Relaxed structures: Cr2GaC

In Cr2GaC, one Ga atom in 8 was replaced by Fe, Sb or Au. All runs used one cell of 32 atoms, in which the atoms and the lattice relaxed.

Fe substituting for Ga in Cr2GaC (P63/mmc), 1 in 8, spin-polarized, relaxed in PBEsol (our DFT code):
{"group": "P-6m2", "cell": {"a": 5.633, "c": 12.437}, "sites": [["C", "2h", "1/3", "2/3", 0.2483], ["C", "6n", 0.334, 0.167, 0.2507], ["Cr", "2g", 0, 0, 0.3361], ["Cr", "2i", "2/3", "1/3", 0.1652], ["Cr", "6n", 0.0022, 0.5011, 0.335], ["Cr", "6n", 0.1644, 0.3289, 0.1653], ["Fe", "1a", 0, 0, 0], ["Ga", "1f", "2/3", "1/3", 0.5], ["Ga", "3j", 0, 0.5, 0], ["Ga", "3k", 0.1671, 0.3341, 0.5]]}

Fe substituting for Ga in Cr2GaC (P63/mmc), 1 in 8, spin-polarized, relaxed in r2SCAN (VASP) (doubtful):
{"group": "P-6m2", "cell": {"a": 5.846, "c": 12.642}, "sites": [["C", "2h", "1/3", "2/3", 0.2492], ["C", "6n", 0.3367, 0.1684, 0.2512], ["Cr", "2g", 0, 0, 0.3341], ["Cr", "2i", "2/3", "1/3", 0.1579], ["Cr", "6n", 0.166, 0.332, 0.1658], ["Cr", "6n", 0.5007, 0.0015, 0.335], ["Fe", "1a", 0, 0, 0], ["Ga", "1f", "2/3", "1/3", 0.5], ["Ga", "3j", 0.0055, 0.5027, 0], ["Ga", "3k", 0.1668, 0.3336, 0.5]]}

Sb substituting for Ga in Cr2GaC (P63/mmc), 1 in 8, spin-polarized, relaxed in PBEsol (our DFT code):
{"group": "P-6m2", "cell": {"a": 5.736, "c": 12.35}, "sites": [["C", "2h", "1/3", "2/3", 0.2524], ["C", "6n", 0.3339, 0.1669, 0.2518], ["Cr", "2g", 0, 0, 0.3357], ["Cr", "2i", "2/3", "1/3", 0.1666], ["Cr", "6n", 0.1675, 0.3351, 0.1688], ["Cr", "6n", 0.5007, 0.0014, 0.3353], ["Ga", "1f", "2/3", "1/3", 0.5], ["Ga", "3j", 0.0019, 0.501, 0], ["Ga", "3k", 0.1666, 0.3332, 0.5], ["Sb", "1a", 0, 0, 0]]}

Sb substituting for Ga in Cr2GaC (P63/mmc), 1 in 8, spin-polarized, relaxed in r2SCAN (VASP) (doubtful):
{"group": "P-6m2", "cell": {"a": 5.921, "c": 12.652}, "sites": [["C", "2h", "1/3", "2/3", 0.2523], ["C", "6n", 0.3339, 0.1669, 0.251], ["Cr", "2g", 0, 0, 0.3371], ["Cr", "2i", "2/3", "1/3", 0.1637], ["Cr", "6n", 0.1687, 0.3375, 0.1662], ["Cr", "6n", 0.5005, 0.0011, 0.3364], ["Ga", "1f", "2/3", "1/3", 0.5], ["Ga", "3j", 0.5, 0.0001, 0], ["Ga", "3k", 0.1677, 0.3354, 0.5], ["Sb", "1a", 0, 0, 0]]}

Au substituting for Ga in Cr2GaC (P63/mmc), 1 in 8, spin-polarized, relaxed in PBEsol (our DFT code):
{"group": "P-6m2", "cell": {"a": 5.661, "c": 12.525}, "sites": [["Au", "1a", 0, 0, 0], ["C", "2h", "1/3", "2/3", 0.2518], ["C", "6n", 0.3341, 0.167, 0.2531], ["Cr", "2g", 0, 0, 0.3374], ["Cr", "2i", "2/3", "1/3", 0.1684], ["Cr", "6n", 0.0002, 0.5001, 0.3371], ["Cr", "6n", 0.1667, 0.3334, 0.1705], ["Ga", "1f", "2/3", "1/3", 0.5], ["Ga", "3j", 0.5009, 0.0017, 0], ["Ga", "3k", 0.1667, 0.3334, 0.5]]}

Au substituting for Ga in Cr2GaC (P63/mmc), 1 in 8, spin-polarized, relaxed in r2SCAN (VASP) (doubtful):
{"group": "P-6m2", "cell": {"a": 5.847, "c": 12.718}, "sites": [["Au", "1a", 0, 0, 0], ["C", "2h", "1/3", "2/3", 0.2574], ["C", "6n", 0.3345, 0.1672, 0.2506], ["Cr", "2g", 0, 0, 0.3327], ["Cr", "2i", "2/3", "1/3", 0.1633], ["Cr", "6n", 0.1709, 0.3417, 0.1689], ["Cr", "6n", 0.5032, 0.0064, 0.3388], ["Ga", "1f", "2/3", "1/3", 0.5], ["Ga", "3j", 0.5022, 0.0045, 0], ["Ga", "3k", 0.1649, 0.3298, 0.5]]}
